Rb4TiPtH12 (P-3m1)

Rb4TiPtH12 was built from Rb4TiPtF12 (P-3m1; itself made from Cs2PtF6 by substitution) by replacing F by H.

The geometry is from PBEsol (GPAW, 600 eV cutoff) under symmetry constraints. Single-point runs followed with the hybrid HSE06 (VASP).

Computing times, on virtual CPUs of a shared server
Method | k-points | One run
PBEsol (GPAW) | 4×4×2 | 2.4 min on 2 CPUs
HSE06 (VASP) | 2×2×1 | not given
One run is the wall time to compute the 18-atom cell from scratch, at fixed geometry with those k-points, plus any analysis of its bands, orbitals and charges, which differs between methods.

A machine-learned potential finds that this structure, once disturbed, distorts and gains at least 51 meV per atom. The HSE06 k-mesh misses a band edge, which was reached by a step of 0.11 eV along the PBEsol bands. Spin-orbit coupling is left out of the properties listed below, though the crystal holds Pt.

Method | Band gap (eV) | Formation energy (eV/atom) | Volume per atom (Å³)
PBEsol | 0.83 | −0.200 | 15.44
HSE06 | 2.65 | n/a | n/a

In PBEsol the gap is indirect; the valence edge is mainly H s; the conduction edge is mainly Ti d.

At 0 K, the machine-learned potential PET-MAD-S 1.6+D3(BJ) finds it unstable, with imaginary vibration in a supercell of 72 atoms (down to 46i cm⁻¹).

The crystal is trigonal (P-3m1). Its primitive cell in POSCAR format:
Rb4TiPtH12
1.0
-2.9018 -5.0261 0
5.8037 0 0
0 0 9.5294
H Ti Rb Pt
12 1 4 1
Direct
0.8451 0.1549 0.3998
0.8451 0.6901 0.3998
0.3099 0.1549 0.3998
0.1339 0.8661 0.0992
0.1339 0.2678 0.0992
0.7322 0.8661 0.0992
0.8661 0.1339 0.9008
0.8661 0.7322 0.9008
0.2678 0.1339 0.9008
0.1549 0.8451 0.6002
0.1549 0.3099 0.6002
0.6901 0.8451 0.6002
0 0 0.5
0.3333 0.6667 0.3531
0.6667 0.3333 0.1462
0.3333 0.6667 0.8538
0.6667 0.3333 0.6469
0 0 0